Relaxed structures: In5P3As2

In In5P3As2, every In atom was replaced by Al or Ga. Each began in the structure of In5P3As2, and the atoms and the lattice relaxed within its symmetry.

Ga5P3As2 (Imm2), held on the lattice of In5P3As2, relaxed in PBEsol:
{"group": "Imm2", "cell": {"a": 4.217, "b": 21.084, "c": 5.952}, "sites": [["As", "4d", 0, 0.3014, 0.7486], ["Ga", "2a", 0, 0, 0.0043], ["Ga", "4d", 0, 0.1962, 0.9919], ["Ga", "4d", 0, 0.4037, 0.0057], ["P", "2b", 0, 0.5, 0.752], ["P", "4d", 0, 0.0971, 0.7507]]}
